Relaxed structures: NbMoSSe3

In NbMoSSe3, one S atom in 6 (next to 3 Nb) was replaced by P, Cl or As. All runs used one cell of 36 atoms, in which the atoms and the lattice relaxed.

NbMoSSe3 (P3m1), relaxed in r2SCAN+D3(BJ) (VASP):
{"group": "P3m1", "cell": {"a": 3.345, "c": 25.498}, "sites": [["Mo", "1a", 0, 0, 0.1313], ["Mo", "1c", "2/3", "1/3", 0.8777], ["Nb", "1a", 0, 0, 0.624], ["Nb", "1c", "2/3", "1/3", 0.3666], ["S", "1a", 0, 0, 0.3071], ["S", "1c", "2/3", "1/3", 0.1895], ["Se", "1a", 0, 0, 0.4343], ["Se", "1a", 0, 0, 0.8132], ["Se", "1a", 0, 0, 0.9421], ["Se", "1c", "2/3", "1/3", 0.0664], ["Se", "1c", "2/3", "1/3", 0.5573], ["Se", "1c", "2/3", "1/3", 0.6907]]}

NbMoSSe3 (P3m1), relaxed in PBE+D3(BJ) (GPAW):
{"group": "P3m1", "cell": {"a": 3.314, "c": 24.946}, "sites": [["Mo", "1a", 0, 0, 0.1314], ["Mo", "1b", "1/3", "2/3", 0.8774], ["Nb", "1a", 0, 0, 0.6239], ["Nb", "1b", "1/3", "2/3", 0.3669], ["S", "1a", 0, 0, 0.3055], ["S", "1b", "1/3", "2/3", 0.1913], ["Se", "1a", 0, 0, 0.4367], ["Se", "1a", 0, 0, 0.8108], ["Se", "1a", 0, 0, 0.9439], ["Se", "1b", "1/3", "2/3", 0.0643], ["Se", "1b", "1/3", "2/3", 0.5552], ["Se", "1b", "1/3", "2/3", 0.6929]]}

P substituting for S (next to 3 Nb) in NbMoSSe3 (P3m1), 1 in 6, relaxed in r2SCAN+D3(BJ) (VASP):
{"group": "P31m", "cell": {"a": 5.802, "c": 25.489}, "sites": [["Mo", "1a", 0, 0, 0.1315], ["Mo", "2b", "1/3", "2/3", 0.1315], ["Mo", "3c", 0, 0.6667, 0.8779], ["Nb", "1a", 0, 0, 0.6238], ["Nb", "2b", "1/3", "2/3", 0.6237], ["Nb", "3c", 0, 0.6631, 0.3656], ["P", "1a", 0, 0, 0.3092], ["S", "2b", "1/3", "2/3", 0.3063], ["S", "3c", 0, 0.6669, 0.1896], ["Se", "1a", 0, 0, 0.4338], ["Se", "1a", 0, 0, 0.8135], ["Se", "1a", 0, 0, 0.9422], ["Se", "2b", "1/3", "2/3", 0.4346], ["Se", "2b", "1/3", "2/3", 0.8135], ["Se", "2b", "1/3", "2/3", 0.9422], ["Se", "3c", 0, 0.6666, 0.6906], ["Se", "3c", 0, 0.6666, 0.0665], ["Se", "3c", 0, 0.6669, 0.5572]]}

P substituting for S (next to 3 Nb) in NbMoSSe3 (P3m1), 1 in 6, relaxed in PBE+D3(BJ) (GPAW):
{"group": "P31m", "cell": {"a": 5.747, "c": 24.902}, "sites": [["Mo", "1a", 0, 0, 0.1318], ["Mo", "2b", "1/3", "2/3", 0.1318], ["Mo", "3c", 0, 0.6667, 0.8774], ["Nb", "1a", 0, 0, 0.6238], ["Nb", "2b", "1/3", "2/3", 0.6236], ["Nb", "3c", 0, 0.6623, 0.366], ["P", "1a", 0, 0, 0.3069], ["S", "2b", "1/3", "2/3", 0.3045], ["S", "3c", 0, 0.6672, 0.1918], ["Se", "1a", 0, 0, 0.436], ["Se", "1a", 0, 0, 0.8108], ["Se", "1a", 0, 0, 0.944], ["Se", "2b", "1/3", "2/3", 0.4374], ["Se", "2b", "1/3", "2/3", 0.8108], ["Se", "2b", "1/3", "2/3", 0.944], ["Se", "3c", 0, 0.6665, 0.6927], ["Se", "3c", 0, 0.6666, 0.0646], ["Se", "3c", 0, 0.6672, 0.5549]]}

Cl substituting for S (next to 3 Nb) in NbMoSSe3 (P3m1), 1 in 6, relaxed in r2SCAN+D3(BJ) (VASP):
{"group": "P31m", "cell": {"a": 5.79, "c": 25.534}, "sites": [["Cl", "1a", 0, 0, 0.6952], ["Mo", "1a", 0, 0, 0.8691], ["Mo", "2b", "1/3", "2/3", 0.8692], ["Mo", "3c", 0, 0.3333, 0.1227], ["Nb", "1a", 0, 0, 0.3759], ["Nb", "2b", "1/3", "2/3", 0.3761], ["Nb", "3c", 0, 0.3385, 0.6316], ["S", "2b", "1/3", "2/3", 0.6916], ["S", "3c", 0, 0.3338, 0.811], ["Se", "1a", 0, 0, 0.0584], ["Se", "1a", 0, 0, 0.1871], ["Se", "1a", 0, 0, 0.5664], ["Se", "2b", "1/3", "2/3", 0.0584], ["Se", "2b", "1/3", "2/3", 0.1871], ["Se", "2b", "1/3", "2/3", 0.5645], ["Se", "3c", 0, 0.3332, 0.4427], ["Se", "3c", 0, 0.3332, 0.934], ["Se", "3c", 0, 0.3334, 0.3094]]}

Cl substituting for S (next to 3 Nb) in NbMoSSe3 (P3m1), 1 in 6, relaxed in PBE+D3(BJ) (GPAW):
{"group": "P31m", "cell": {"a": 5.737, "c": 24.987}, "sites": [["Cl", "1a", 0, 0, 0.3039], ["Mo", "1a", 0, 0, 0.1306], ["Mo", "2b", "1/3", "2/3", 0.1304], ["Mo", "3c", 0, 0.3333, 0.8768], ["Nb", "1a", 0, 0, 0.6243], ["Nb", "2b", "1/3", "2/3", 0.6241], ["Nb", "3c", 0, 0.3373, 0.369], ["S", "2b", "1/3", "2/3", 0.3072], ["S", "3c", 0, 0.3342, 0.1903], ["Se", "1a", 0, 0, 0.4369], ["Se", "1a", 0, 0, 0.8103], ["Se", "1a", 0, 0, 0.9432], ["Se", "2b", "1/3", "2/3", 0.4381], ["Se", "2b", "1/3", "2/3", 0.8103], ["Se", "2b", "1/3", "2/3", 0.9432], ["Se", "3c", 0, 0.3331, 0.0634], ["Se", "3c", 0, 0.3332, 0.5554], ["Se", "3c", 0, 0.3335, 0.6929]]}

As substituting for S (next to 3 Nb) in NbMoSSe3 (P3m1), 1 in 6, relaxed in r2SCAN+D3(BJ) (VASP):
{"group": "P31m", "cell": {"a": 5.804, "c": 25.55}, "sites": [["As", "1a", 0, 0, 0.6965], ["Mo", "1a", 0, 0, 0.8693], ["Mo", "2b", "1/3", "2/3", 0.8692], ["Mo", "3c", 0, 0.6667, 0.1222], ["Nb", "1a", 0, 0, 0.3757], ["Nb", "2b", "1/3", "2/3", 0.3758], ["Nb", "3c", 0, 0.6611, 0.6331], ["S", "2b", "1/3", "2/3", 0.6924], ["S", "3c", 0, 0.667, 0.8112], ["Se", "1a", 0, 0, 0.0581], ["Se", "1a", 0, 0, 0.1865], ["Se", "1a", 0, 0, 0.5665], ["Se", "2b", "1/3", "2/3", 0.0581], ["Se", "2b", "1/3", "2/3", 0.1865], ["Se", "2b", "1/3", "2/3", 0.5641], ["Se", "3c", 0, 0.6665, 0.934], ["Se", "3c", 0, 0.6666, 0.3092], ["Se", "3c", 0, 0.667, 0.4422]]}

As substituting for S (next to 3 Nb) in NbMoSSe3 (P3m1), 1 in 6, relaxed in PBE+D3(BJ) (GPAW):
{"group": "P31m", "cell": {"a": 5.745, "c": 24.927}, "sites": [["As", "1a", 0, 0, 0.3005], ["Mo", "1a", 0, 0, 0.1309], ["Mo", "2b", "1/3", "2/3", 0.1313], ["Mo", "3c", 0, 0.6667, 0.877], ["Nb", "1a", 0, 0, 0.6243], ["Nb", "2b", "1/3", "2/3", 0.624], ["Nb", "3c", 0, 0.6607, 0.3677], ["S", "2b", "1/3", "2/3", 0.3061], ["S", "3c", 0, 0.668, 0.1911], ["Se", "1a", 0, 0, 0.4361], ["Se", "1a", 0, 0, 0.8105], ["Se", "1a", 0, 0, 0.9436], ["Se", "2b", "1/3", "2/3", 0.4391], ["Se", "2b", "1/3", "2/3", 0.8105], ["Se", "2b", "1/3", "2/3", 0.9436], ["Se", "3c", 0, 0.6661, 0.064], ["Se", "3c", 0, 0.6664, 0.693], ["Se", "3c", 0, 0.6672, 0.5554]]}
